Relaxed structures: Mn3FeB4

In Mn3FeB4, one Fe atom in 4 was replaced by Cr, Cu or Pt. All runs used one cell of 32 atoms, in which the atoms and the lattice relaxed.

Mn3FeB4 (Pm), spin-polarized, relaxed in PBEsol:
{"group": "Pm", "cell": {"a": 4.051, "b": 2.958, "c": 5.347, "beta": 90.01}, "sites": [["B", "1a", 0.2407, 0, 0.3582], ["B", "1a", 0.5053, 0, 0.8581], ["B", "1b", 0.0056, 0.5, 0.2901], ["B", "1b", 0.7396, 0.5, 0.7889], ["Fe", "1b", 0.2443, 0.5, 0.6479], ["Mn", "1a", 0.7462, 0, 0.4998], ["Mn", "1a", 0.9989, 0, 0.0012], ["Mn", "1b", 0.5006, 0.5, 0.1482]]}

Cr substituting for Fe in Mn3FeB4 (Pm), 1 in 4, spin-polarized, relaxed in PBEsol:
32
Lattice="-4.0608 0 -5.3644 4.0557 0 -5.3577 4.0583 -5.9099 0.0034" pbc="T T T"
Mn 4.055 -5.908 -10.713
B 4.073 -4.432 -9.173
B 0.017 -1.475 -9.172
B 0.967 -2.952 -8.801
B 0.97 -0.003 -8.802
Mn 3.014 -2.949 -8.039
Mn -1.045 -0.006 -8.042
Fe 0.986 -4.432 -7.251
Cr 5.058 -4.432 -7.254
Fe 0.989 -1.469 -7.247
B 2.996 -4.432 -6.49
B -1.057 -1.475 -6.489
B 3.002 -1.48 -6.486
B 2.045 -5.909 -6.117
B 2.045 -2.956 -6.117
B 2.058 0 -6.115
Mn 4.05 -5.908 -5.352
Mn -0.001 -2.957 -5.356
Mn 4.05 -2.957 -5.352
Mn 2.026 -4.432 -4.561
Mn 6.085 -4.432 -4.561
Mn -2.029 -1.48 -4.571
Mn 2.029 -1.475 -4.567
B 4.075 -4.432 -3.801
B 0.02 -1.48 -3.811
B 0.972 -2.952 -3.441
B 0.97 -0.003 -3.44
Mn 3.031 -2.939 -2.674
Mn -1.027 -0.016 -2.678
Fe 0.992 -1.486 -1.886
B 3.004 -4.432 -1.133
B 2.061 -2.955 -0.754

Cr substituting for Fe in Mn3FeB4 (Pm), 1 in 4, spin-polarized, relaxed in r2SCAN:
32
Lattice="-4.1037 0 -5.4897 4.1084 0 -5.4904 4.106 -5.9015 -0.0003" pbc="T T T"
B 4.142 -4.426 -9.375
B 0.032 -1.471 -9.392
B 0.981 -2.947 -9.022
B 0.987 0 -9.009
Mn 3.049 -2.939 -8.236
Mn -1.057 -0.012 -8.235
Fe 1.007 -4.426 -7.417
Cr 5.127 -4.426 -7.426
Fe 1.007 -1.478 -7.412
B 3.046 -4.426 -6.646
B -1.075 -1.476 -6.64
B 3.031 -1.474 -6.641
B 2.086 -5.898 -6.259
B 6.188 -5.898 -6.271
B 2.086 -2.955 -6.259
Mn 0.01 -2.957 -5.505
Mn 4.107 -2.943 -5.504
Mn 0.001 -0.008 -5.504
Mn 2.058 -4.426 -4.678
Mn 6.159 -4.426 -4.665
Mn -2.048 -1.476 -4.668
Mn 2.058 -1.475 -4.668
B 4.131 -4.426 -3.902
B 0.03 -1.48 -3.902
B 0.985 -2.951 -3.519
B 0.979 -0.004 -3.531
Mn 3.07 -2.936 -2.744
Mn -1.036 -0.015 -2.743
Fe 1.005 -1.473 -1.922
B 3.015 -4.426 -1.165
B 2.08 -2.955 -0.781
Mn 4.114 -5.895 -0.015

Cu substituting for Fe in Mn3FeB4 (Pm), 1 in 4, spin-polarized, relaxed in PBEsol:
32
Lattice="-4.0549 0 -5.3729 4.0349 0 -5.3551 4.0449 -5.9171 0.0089" pbc="T T T"
B 4.048 -4.438 -9.181
B 0.006 -1.486 -9.168
B 0.961 -2.968 -8.805
B 0.952 -0.014 -8.827
Mn 3.008 -5.915 -8.046
Mn 3.008 -2.96 -8.046
Fe 0.97 -4.438 -7.251
Fe 0.979 -1.492 -7.259
Cu 4.985 -4.438 -7.208
B 2.936 -4.438 -6.467
B -1.058 -1.478 -6.505
B 2.987 -1.481 -6.496
B 2.038 -2.954 -6.122
B -2.007 -0.005 -6.131
B 2.042 -0.015 -6.105
Mn -0.007 -2.952 -5.361
Mn 4.038 -0.007 -5.352
Mn 4.029 -2.947 -5.326
Mn -0.016 -0.012 -5.335
Mn 2.007 -4.438 -4.583
Mn 6.077 -4.438 -4.551
Mn -2.025 -1.482 -4.577
Mn 2.02 -1.476 -4.568
B 4.055 -4.438 -3.809
B 0.016 -1.472 -3.804
B 0.962 -2.944 -3.463
B 5.015 -5.908 -3.432
Mn 3.006 -5.908 -2.673
Mn 3.006 -2.967 -2.673
Fe 0.989 -1.467 -1.896
B 3.005 -4.438 -1.123
B 2.052 -2.943 -0.741

Cu substituting for Fe in Mn3FeB4 (Pm), 1 in 4, spin-polarized, relaxed in r2SCAN (doubtful):
32
Lattice="-4.0986 0 -5.5297 4.0858 0 -5.5169 4.0922 -5.8882 0.0064" pbc="T T T"
B 4.098 -4.416 -9.459
B 0.017 -1.479 -9.449
B 0.97 -2.946 -9.071
B 0.964 -0.017 -9.102
Mn 3.035 -2.942 -8.276
Mn -1.057 -0.002 -8.282
Fe 0.992 -4.416 -7.457
Cu 5.057 -4.416 -7.461
Fe 0.994 -1.471 -7.465
B 2.968 -4.416 -6.665
B -1.08 -1.469 -6.687
B 3.012 -1.475 -6.68
B 2.065 -2.941 -6.293
B -2.027 -0.003 -6.3
B 2.08 -0.01 -6.28
Mn 4.095 -5.884 -5.521
Mn 0.001 -2.946 -5.537
Mn 4.095 -2.948 -5.521
Mn 2.049 -4.416 -4.705
Mn 6.143 -4.416 -4.679
Mn -2.032 -1.477 -4.705
Mn 2.06 -1.467 -4.698
B 4.115 -4.416 -3.918
B 0.023 -1.465 -3.926
B 0.97 -2.928 -3.579
B 5.069 -5.886 -3.542
Mn 3.044 -2.942 -2.739
Mn -1.048 -0.002 -2.745
Fe 1 -1.474 -1.942
B 3.014 -4.416 -1.16
B 2.086 -2.935 -0.757
Mn 4.1 -5.886 -0.007

Pt substituting for Fe in Mn3FeB4 (Pm), 1 in 4, spin-polarized, relaxed in PBEsol:
32
Lattice="-4.0782 0 -5.4059 4.0565 0 -5.3868 4.0674 -5.9688 0.0096" pbc="T T T"
Mn -0.016 -0.004 -10.785
B 4.039 -4.477 -9.281
B 0.007 -1.498 -9.226
B 0.96 -2.989 -8.855
B 0.953 -0.038 -8.907
Mn 2.995 -2.953 -8.108
Mn -1.072 -0.032 -8.118
Fe 0.979 -4.477 -7.3
Pt 5.015 -4.477 -7.27
Fe 0.979 -1.529 -7.297
B 2.933 -4.477 -6.515
B -1.071 -1.486 -6.536
B 2.997 -1.498 -6.527
B 2.047 -2.981 -6.157
B -2.02 -0.003 -6.167
B 2.078 -0.033 -6.123
Mn -0.005 -2.98 -5.389
Mn 4.039 -2.957 -5.334
Mn -0.029 -0.028 -5.344
Mn 2.029 -4.477 -4.616
Mn 6.1 -4.477 -4.566
Mn -2.033 -1.498 -4.604
Mn 2.034 -1.487 -4.594
B 4.074 -4.477 -3.819
B 0.018 -1.486 -3.83
B 0.964 -2.946 -3.511
B 5.038 -5.964 -3.449
Mn 3.043 -2.965 -2.689
Mn -1.024 -0.02 -2.699
Fe 0.989 -1.456 -1.901
B 3.075 -4.477 -1.112
B 2.089 -2.952 -0.727

Pt substituting for Fe in Mn3FeB4 (Pm), 1 in 4, spin-polarized, relaxed in r2SCAN (doubtful):
32
Lattice="-4.1275 0 -5.5743 4.1138 0 -5.5608 4.1207 -5.9229 0.0067" pbc="T T T"
B 4.097 -4.442 -9.58
B 0.016 -1.483 -9.528
B 0.963 -0.029 -9.206
B 0.975 -2.962 -9.137
Mn 3.028 -2.934 -8.361
Mn -1.093 -0.027 -8.367
Fe 1 -4.442 -7.52
Pt 5.087 -4.442 -7.511
Fe 0.993 -1.483 -7.525
B 2.981 -4.442 -6.726
B -1.092 -1.471 -6.741
B 3.029 -1.49 -6.734
B -2.043 -0.003 -6.356
B 2.078 -2.958 -6.349
B 2.12 -0.03 -6.312
Mn 0.002 -2.96 -5.581
Mn 4.101 -2.942 -5.524
Mn -0.02 -0.019 -5.531
Mn 2.081 -4.442 -4.736
Mn 6.182 -4.442 -4.715
Mn -2.05 -1.483 -4.743
Mn 2.071 -1.479 -4.736
B 0.023 -1.479 -3.96
B 4.147 -4.442 -3.936
B 0.97 -2.933 -3.639
B 0.982 0 -3.569
Mn 3.091 -2.943 -2.768
Mn -1.03 -0.018 -2.775
Fe 0.999 -1.478 -1.957
B 3.096 -4.442 -1.142
B 2.127 -2.932 -0.744
Mn 0.009 -0.002 -0.013
